Monoclinic GeHfO4 from first principles

GeHfO4 was derived from GeSiO4 (P21; itself made from SiO2 by substitution) by replacing Si by Hf.

How was it computed?
Quantum ESPRESSO relaxed the cell in PBE, with GBRV 1.5 ultrasoft PBE pseudopotentials, cutoffs of 60 Ry for the orbitals and 480 Ry for the density, and Gaussian smearing of 0.02 eV. That geometry also served for the hybrid PBE0 (VASP) and r2SCAN (VASP).

Computing times, on virtual CPUs of a shared server
Method | k-points | One run
PBE (Quantum ESPRESSO) | 5×5×4 | 5.4 min on 8 CPUs
r2SCAN (VASP) | 5×5×4 | not given
PBE0 (VASP) | 3×3×2 | not given
One run is the wall time to compute the 12-atom cell from scratch, at fixed geometry with those k-points, plus any analysis of its bands, orbitals and charges, which differs between methods.

An atom moved by 1.0 Å as the cell relaxed, so its bonds may not be those that it was built with.

Where are the atoms?
The crystal is monoclinic (P21). Its primitive cell in extended XYZ format, in Å:
12
Lattice="-6.1204 0 -0.0013 0 -5.2967 0 0.003 0 8.1108" pbc="T T T"
O -1.466 -1.286 1.852
O -1.397 -3.939 6.208
O -3.052 -0.903 4.667
O -6.11 -1.842 7.523
O -0.008 -4.49 0.586
O -4.72 -1.291 1.902
O -4.652 -3.934 6.257
O -3.066 -3.551 3.442
Hf -3.077 -1.688 2.873
Hf -3.04 -4.336 5.237
Ge -0.016 -0.936 0.939
Ge -6.102 -3.584 7.17

What does the calculation predict?
Band gap (eV): PBE gives 4.08, PBE0 gives 6.56, r2SCAN gives 4.65
Formation energy (eV/atom): PBE gives −2.431
Volume per atom (Å³): PBE gives 21.91
Harmonic-mean electron mass (m_e): PBE gives 0.689, r2SCAN gives 0.684

In PBE the gap is nearly direct; the valence edge is mainly O p. The machine-learned potential MACE-MPA-0+D3(BJ) has no result, as it relaxes the crystal to another structure.

What has been measured?
A sample of this composition has been made, with a cell that fits I41/a (quoted by Shwetha et al., 2014).